Orthorhombic ScGa3Al2N6 from first principles

ScGa3Al2N6 was modelled from InGa3Al2N6 (C222; itself made from AlN by substitution) by replacing In by Sc.

Method
r2SCAN: meta-GGA DFT (VASP), gave the structure
HSE06: hybrid DFT (VASP), at the r2SCAN geometry
PBEsol: plane-wave DFT (VASP), relaxed for itself
PET-OMAD-S: machine-learned potential, relaxed for itself

Computing times, on virtual CPUs of a shared Intel Xeon server
Method | k-points | One run
r2SCAN (VASP) | 6×6×6 | 3.3 min on 4 CPUs
PBEsol (VASP) | 6×6×6 | 4.3 min on 1 CPU
RS-DDH (VASP) | 4×4×3 | 10 min on 16 CPUs
HSE06 (VASP) | 4×4×3 | 11 min on 16 CPUs
PET-OMAD-S | n/a | under 1 s on 1 CPU
One run is the wall time to compute the 12-atom cell from scratch, at fixed geometry with those k-points, plus any analysis of its bands, orbitals and charges, which differs between methods. One run of RS-DDH (VASP) leaves out the run for its permittivity.

Properties
Property | r2SCAN | HSE06 | PBEsol | PET-OMAD-S
Band gap (eV) | 3.34 | 4.19 | 2.86 | n/a
Formation energy (eV/atom) | −1.156 | n/a | −1.051 | −1.047
Volume per atom (Å³) | 11.57 | n/a | 11.52 | 11.52
Mean static permittivity | n/a | n/a | 10.4 | n/a
Bulk modulus (GPa) | 190 | n/a | 183 | 177
Harmonic-mean electron mass (m_e) | 0.300 | n/a | 0.292 | n/a

In r2SCAN the gap is indirect; the valence edge is mainly N p.

Stability
At 0 K, PBEsol finds no imaginary vibration at the zone centre.

Structure
The crystal is orthorhombic (C222). Its primitive cell in fractional coordinates:
a, b, c = 7.175, 7.175, 4.531 Å; α, β, γ = 90°, 90°, 143.47°
N 0 0.5 0.242
N 0.5 0 0.758
N 0.6627 0.8431 0.2334
N 0.8431 0.6627 0.7666
N 0.1569 0.3373 0.7666
N 0.3373 0.1569 0.2334
Al 0.6704 0.3296 0
Al 0.3296 0.6704 0
Ga 0.1694 0.8306 0.5
Ga 0.8306 0.1694 0.5
Ga 0 0 0
Sc 0.5 0.5 0.5

Sc has 4 N at 2.07 Å; Al has 4 N at 1.90 to 1.91 Å; Ga has 4 N at 1.96 to 1.97 Å.